Relaxed structures: MgSiN2

The amount of C in MgSiN2 was varied, by putting it in place of one N atom (4-fold site) in cells of 28, 16 and 8 atoms. In each cell the atoms and the lattice relaxed.

MgSiN2 (R3m), relaxed in r2SCAN+rVV10 (VASP):
{"group": "R3m", "cell": {"a": 3.068, "c": 15.821}, "sites": [["Mg", "3a", 0, 0, 0.9968], ["N", "3a", 0, 0, 0.1326], ["N", "3a", 0, 0, 0.6119], ["Si", "3a", 0, 0, 0.5087]]}

C substituting for N (4-fold site) in MgSiN2 (R3m), 7.14% C, spin-polarized, relaxed in PBEsol (VASP):
{"group": "R3", "cell": {"a": 8.133, "c": 16.057}, "sites": [["C", "3a", 0, 0, 0.6735], ["Mg", "3a", 0, 0, 0.2885], ["Mg", "9b", 0.0465, 0.8072, 0.9563], ["Mg", "9b", 0.1374, 0.4223, 0.2853], ["N", "3a", 0, 0, 0.1527], ["N", "9b", 0.0482, 0.8065, 0.8219], ["N", "9b", 0.0485, 0.8109, 0.3413], ["N", "9b", 0.1412, 0.4271, 0.1517], ["N", "9b", 0.1434, 0.4296, 0.6743], ["Si", "3a", 0, 0, 0.7808], ["Si", "9b", 0.0483, 0.8095, 0.4439], ["Si", "9b", 0.1432, 0.428, 0.7768]]}

C substituting for N (4-fold site) in MgSiN2 (R3m), 12.5% C, spin-polarized, relaxed in PBEsol (VASP):
{"group": "R3m", "cell": {"a": 6.143, "c": 16.182}, "sites": [["C", "3a", 0, 0, 0.1129], ["Mg", "3a", 0, 0, 0.4958], ["Mg", "9b", 0.0071, 0.5036, 0.5], ["N", "3a", 0, 0, 0.6323], ["N", "9b", 0.167, 0.3341, 0.4437], ["N", "9b", 0.1673, 0.3346, 0.9655], ["Si", "3a", 0, 0, 0.0065], ["Si", "9b", 0.1667, 0.3335, 0.3416]]}

C substituting for N (4-fold site) in MgSiN2 (R3m), 25% C, relaxed in PBEsol (VASP):
8
Lattice="3.0515 0 0 1.5257 2.6427 0 0 1.7618 11.0089" pbc="T T T"
N 1.526 2.643 2.079
Si 3.051 1.762 2.778
C 3.051 1.762 4.54
Mg 3.051 3.524 5.626
N 3.051 3.524 7.771
Si 1.526 2.643 8.461
N 1.526 2.643 10.097
Mg 3.051 1.762 10.942

C substituting for N (4-fold site) in MgSiN2 (R3m), 25% C, relaxed in r2SCAN+rVV10 (VASP):
8
Lattice="3.0485 0 0 1.5242 2.64 0 0 1.76 10.9455" pbc="T T T"
N 1.524 2.64 2.069
Si 3.048 1.76 2.762
C 3.048 1.76 4.516
Mg 3.048 3.52 5.588
N 3.048 3.52 7.727
Si 1.524 2.64 8.412
N 1.524 2.64 10.04
Mg 3.048 1.76 10.877
